Relaxed structures: CaAlF5

One point defect at a time was put into CaAlF5: F vacancy (site 1 of 3); Al vacancy; O interstitial. The perfect cell has 28 atoms. Its lattice was held, and the atoms relaxed.

CaAlF5 (C2/c), relaxed in PBE (Quantum ESPRESSO):
{"group": "C2/c", "cell": {"a": 8.805, "b": 6.402, "c": 7.432, "beta": 115.01}, "sites": [["Al", "4a", 0, 0, 0], ["Ca", "4e", 0, 0.4588, 0.75], ["F", "4e", 0, 0.0577, 0.75], ["F", "8f", 0.0101, 0.2836, 0.4738], ["F", "8f", 0.2223, 0.0158, 0.1132]]}

A neutral F vacancy (site 1 of 3) in CaAlF5 (C2/c), 28-atom cell, spin-polarized, relaxed in PBE (Quantum ESPRESSO):
27
Lattice="0 -6.4016 0 1.2767 3.2008 6.7321 -8.8052 0 0.0211" pbc="T T T"
Al -8.761 -0.003 0.04
F -0.116 -4.576 0.209
F -4.612 -1.382 0.187
F -2.808 -3.082 0.756
F -5.194 -3.58 1.684
Ca -0.785 -2.932 1.695
F -0.789 -0.389 1.711
Ca -5.222 0.266 1.675
F -7.573 -3.102 2.639
F -3.193 0.101 2.603
F -1.41 -4.586 3.192
F -5.793 -1.382 3.168
Al -5.956 -3.2 3.375
Al -1.585 0 3.373
F -6.137 1.379 3.541
F -1.755 -1.814 3.564
F -4.346 -3.306 4.121
F 0.016 -0.094 4.152
Ca -2.325 -3.466 5.066
F -6.706 -2.811 5.058
Ca -6.753 -0.269 5.059
F -2.367 0.381 5.055
F -0.288 -3.295 5.98
F -4.734 -0.118 5.973
F -2.957 -1.82 6.569
F -7.316 1.37 6.592
Al -3.137 0 6.737

A neutral Al vacancy in CaAlF5 (C2/c), 28-atom cell, spin-polarized, relaxed in PBE (Quantum ESPRESSO):
{"group": "P-1", "cell": {"a": 6.402, "b": 7.563, "c": 8.805, "alpha": 99.6, "beta": 90.0, "gamma": 115.04}, "sites": [["Al", "1f", 0.5, 0, 0.5], ["Al", "2i", 0.2525, 0.5055, 0.2523], ["Ca", "2i", 0.0736, 0.2476, 0.6237], ["Ca", "2i", 0.4312, 0.7407, 0.8677], ["F", "2i", 0.0405, 0.901, 0.1566], ["F", "2i", 0.0448, 0.5194, 0.7737], ["F", "2i", 0.177, 0.3973, 0.4214], ["F", "2i", 0.2067, 0.2729, 0.135], ["F", "2i", 0.2298, 0.0293, 0.5272], ["F", "2i", 0.2884, 0.9482, 0.0149], ["F", "2i", 0.3161, 0.7575, 0.3703], ["F", "2i", 0.3326, 0.6135, 0.0831], ["F", "2i", 0.4418, 0.4511, 0.715], ["F", "2i", 0.4499, 0.8761, 0.6592]]}

A neutral O interstitial in CaAlF5 (C2/c), 28-atom cell, relaxed in PBE (Quantum ESPRESSO):
29
Lattice="0 -6.4016 0 1.2767 3.2008 6.7321 -8.8052 0 0.0211" pbc="T T T"
F -4.775 -1.486 0.148
Al -8.754 0.012 0.055
F -0.124 -4.568 0.219
F -2.294 -1.983 0.252
O -2.873 -3.233 0.789
F -7.195 0.133 0.878
F -5.275 -3.648 1.692
Ca -0.719 -2.975 1.748
F -0.744 -0.345 1.717
Ca -5.2 0.198 1.732
F -3.16 0.055 2.529
F -7.577 -3.133 2.759
F -1.43 -4.622 3.237
F -5.782 -1.432 3.222
Al -5.933 -3.243 3.43
Al -1.61 -0.041 3.369
F -1.752 -1.856 3.542
F -6.12 1.346 3.614
F -4.294 -3.358 4.093
F -0.051 -0.118 4.204
F -2.506 0.279 5.016
Ca -2.315 -3.525 5.109
F -6.628 -2.835 5.135
Ca -6.839 -0.287 5.059
F -0.231 -3.191 5.909
F -4.859 -0.278 5.969
F -3.012 -1.901 6.593
F -7.258 1.412 6.605
Al -3.289 -0.086 6.703
